Relaxed structures: TaZrSi2

Biaxial strain was applied to TaZrSi2 in the (0001) plane. Positive strain is tensile. Indices refer to the conventional cell of the ordered crystal (R-3m). On the cubic axes of the simpler crystal in which Zr and Ta aren't told apart, (0001) is of the type {111}. The atoms and the rest of the lattice relaxed, so that the only stress is the imposed one.

TaZrSi2 (R-3m), -2% biaxial strain in the (0001) plane, relaxed in PBEsol:
{"group": "R-3m", "cell": {"a": 3.617, "c": 18.551}, "sites": [["Si", "6c", 0, 0, 0.2459], ["Ta", "3b", 0, 0, 0.5], ["Zr", "3a", 0, 0, 0]]}

TaZrSi2 (R-3m), -1% biaxial strain in the (0001) plane, relaxed in PBEsol:
{"group": "R-3m", "cell": {"a": 3.654, "c": 18.307}, "sites": [["Si", "6c", 0, 0, 0.2457], ["Ta", "3b", 0, 0, 0.5], ["Zr", "3a", 0, 0, 0]]}

TaZrSi2 (R-3m), +1% biaxial strain in the (0001) plane, relaxed in PBEsol:
{"group": "R-3m", "cell": {"a": 3.728, "c": 17.758}, "sites": [["Si", "6c", 0, 0, 0.2453], ["Ta", "3b", 0, 0, 0.5], ["Zr", "3a", 0, 0, 0]]}

TaZrSi2 (R-3m), +2% biaxial strain in the (0001) plane, relaxed in PBEsol:
{"group": "R-3m", "cell": {"a": 3.765, "c": 17.478}, "sites": [["Si", "6c", 0, 0, 0.245], ["Ta", "3b", 0, 0, 0.5], ["Zr", "3a", 0, 0, 0]]}

TaZrSi2 (R-3m), +2% biaxial strain in the (0001) plane, other dimensions held, relaxed in PBEsol:
{"group": "R-3m", "cell": {"a": 3.765, "c": 18.039}, "sites": [["Si", "6c", 0, 0, 0.245], ["Ta", "3b", 0, 0, 0.5], ["Zr", "3a", 0, 0, 0]]}
